Relaxed structures: Ta8GeS15

A second Ge atom was put on S sites at different distances from the first, in Ge-doped TaS2. All runs used one cell of 24 atoms, in which the atoms and the lattice relaxed.

Ta8GeS15 (R3m), relaxed in r2SCAN+rVV10:
{"group": "R3m", "cell": {"a": 6.625, "c": 36.227}, "sites": [["Ge", "3a", 0, 0, 0.057], ["S", "3a", 0, 0, 0.209], ["S", "3a", 0, 0, 0.7906], ["S", "3a", 0, 0, 0.9548], ["S", "9b", 0.0016, 0.5008, 0.2089], ["S", "9b", 0.0045, 0.5023, 0.7903], ["S", "9b", 0.0057, 0.5029, 0.9558], ["S", "9b", 0.1667, 0.3334, 0.3749], ["Ta", "3a", 0, 0, 0.4995], ["Ta", "3a", 0, 0, 0.6655], ["Ta", "9b", 0.0097, 0.5049, 0.6644], ["Ta", "9b", 0.1669, 0.3337, 0.8331]]}

Ta8GeS15 (R3m), relaxed in rVV10:
{"group": "R3m", "cell": {"a": 6.703, "c": 36.595}, "sites": [["Ge", "3a", 0, 0, 0.4424], ["S", "3a", 0, 0, 0.2903], ["S", "3a", 0, 0, 0.5461], ["S", "3a", 0, 0, 0.7092], ["S", "9b", 0.0002, 0.5001, 0.4588], ["S", "9b", 0.1671, 0.3342, 0.6235], ["S", "9b", 0.168, 0.3361, 0.0426], ["S", "9b", 0.1693, 0.3386, 0.8784], ["Ta", "3a", 0, 0, 0.8352], ["Ta", "3a", 0, 0, 0.9996], ["Ta", "9b", 0.1667, 0.3334, 0.333], ["Ta", "9b", 0.1711, 0.3422, 0.1698]]}

Ta4GeS7 (Cm), close pair, relaxed in r2SCAN+rVV10:
{"group": "Cm", "cell": {"a": 11.597, "b": 6.683, "c": 13.009, "beta": 112.62}, "sites": [["Ge", "2a", 0.102, 0, 0.655], ["Ge", "2a", 0.2389, 0, 0.8485], ["S", "2a", 0.077, 0.5, 0.6243], ["S", "2a", 0.1958, 0.5, 0.1288], ["S", "2a", 0.1982, 0, 0.1287], ["S", "2a", 0.2582, 0.5, 0.8765], ["S", "2a", 0.4649, 0, 0.3693], ["S", "2a", 0.4678, 0.5, 0.3713], ["S", "4b", 0.0057, 0.2457, 0.8749], ["S", "4b", 0.219, 0.2487, 0.3662], ["S", "4b", 0.3252, 0.2497, 0.6223], ["S", "4b", 0.4472, 0.2477, 0.1274], ["Ta", "2a", 0.1869, 0, 0.4916], ["Ta", "2a", 0.1883, 0.5, 0.4953], ["Ta", "2a", 0.477, 0.5, 0.0023], ["Ta", "2a", 0.4775, 0, 0.9989], ["Ta", "4b", 0.2259, 0.255, 0.0039], ["Ta", "4b", 0.4401, 0.2549, 0.4982]]}

Ta4GeS7 (Cm), close pair, relaxed in rVV10:
{"group": "Cm", "cell": {"a": 11.731, "b": 6.77, "c": 13.383, "beta": 114.58}, "sites": [["Ge", "2a", 0.1095, 0, 0.6498], ["Ge", "2a", 0.2255, 0, 0.8501], ["S", "2a", 0.0928, 0.5, 0.621], ["S", "2a", 0.1938, 0.5, 0.1327], ["S", "2a", 0.1946, 0, 0.1309], ["S", "2a", 0.2429, 0.5, 0.8788], ["S", "2a", 0.4689, 0, 0.3637], ["S", "2a", 0.4738, 0.5, 0.3711], ["S", "4b", 0.2214, 0.2487, 0.3628], ["S", "4b", 0.3414, 0.2506, 0.6203], ["S", "4b", 0.4434, 0.2483, 0.131], ["S", "4b", 0.4902, 0.2533, 0.8783], ["Ta", "2a", 0.1979, 0.5, 0.4922], ["Ta", "2a", 0.1996, 0, 0.4916], ["Ta", "2a", 0.4675, 0.5, 0.0053], ["Ta", "2a", 0.4701, 0, 0.0046], ["Ta", "4b", 0.2164, 0.2552, 0.0062], ["Ta", "4b", 0.4482, 0.2487, 0.4937]]}

Ta4GeS7 (R3m), middle pair, relaxed in r2SCAN+rVV10:
{"group": "R3m", "cell": {"a": 6.571, "c": 35.892}, "sites": [["Ge", "3a", 0, 0, 0.4418], ["Ge", "3a", 0, 0, 0.5595], ["S", "3a", 0, 0, 0.2895], ["S", "3a", 0, 0, 0.7093], ["S", "9b", 0.0062, 0.5031, 0.2884], ["S", "9b", 0.1677, 0.3354, 0.7916], ["S", "9b", 0.1679, 0.3357, 0.0425], ["S", "9b", 0.1692, 0.3385, 0.8785], ["Ta", "3a", 0, 0, 0.8351], ["Ta", "3a", 0, 0, 0.9984], ["Ta", "9b", 0.1669, 0.3337, 0.3325], ["Ta", "9b", 0.1733, 0.3466, 0.1689]]}

Ta4GeS7 (R3m), middle pair, relaxed in rVV10:
{"group": "R3m", "cell": {"a": 6.643, "c": 36.745}, "sites": [["Ge", "3a", 0, 0, 0.0595], ["Ge", "3a", 0, 0, 0.9397], ["S", "3a", 0, 0, 0.21], ["S", "3a", 0, 0, 0.7908], ["S", "9b", 0.0011, 0.5005, 0.7909], ["S", "9b", 0.002, 0.501, 0.0416], ["S", "9b", 0.005, 0.5025, 0.9554], ["S", "9b", 0.1688, 0.3377, 0.5442], ["Ta", "3a", 0, 0, 0.5013], ["Ta", "3a", 0, 0, 0.6651], ["Ta", "9b", 0.0004, 0.5002, 0.5006], ["Ta", "9b", 0.0148, 0.5074, 0.6647]]}

Ta4GeS7 (R3m), far pair, relaxed in r2SCAN+rVV10:
{"group": "R3m", "cell": {"a": 6.61, "c": 35.959}, "sites": [["Ge", "3a", 0, 0, 0.4418], ["Ge", "3a", 0, 0, 0.7189], ["S", "3a", 0, 0, 0.2917], ["S", "3a", 0, 0, 0.5446], ["S", "9b", 0.0028, 0.5014, 0.457], ["S", "9b", 0.1687, 0.3375, 0.6239], ["S", "9b", 0.1688, 0.3375, 0.0437], ["S", "9b", 0.1699, 0.3397, 0.8769], ["Ta", "3a", 0, 0, 0.0016], ["Ta", "3a", 0, 0, 0.8342], ["Ta", "9b", 0.1687, 0.3374, 0.3334], ["Ta", "9b", 0.1714, 0.3429, 0.168]]}

Ta4GeS7 (R3m), far pair, relaxed in rVV10:
{"group": "R3m", "cell": {"a": 6.675, "c": 36.678}, "sites": [["Ge", "3a", 0, 0, 0.0579], ["Ge", "3a", 0, 0, 0.7803], ["S", "3a", 0, 0, 0.2095], ["S", "3a", 0, 0, 0.9541], ["S", "9b", 0.0015, 0.5007, 0.791], ["S", "9b", 0.0028, 0.5014, 0.2106], ["S", "9b", 0.0059, 0.5029, 0.9553], ["S", "9b", 0.1676, 0.3353, 0.375], ["Ta", "3a", 0, 0, 0.5002], ["Ta", "3a", 0, 0, 0.6648], ["Ta", "9b", 0.0019, 0.5009, 0.5013], ["Ta", "9b", 0.0097, 0.5048, 0.664]]}
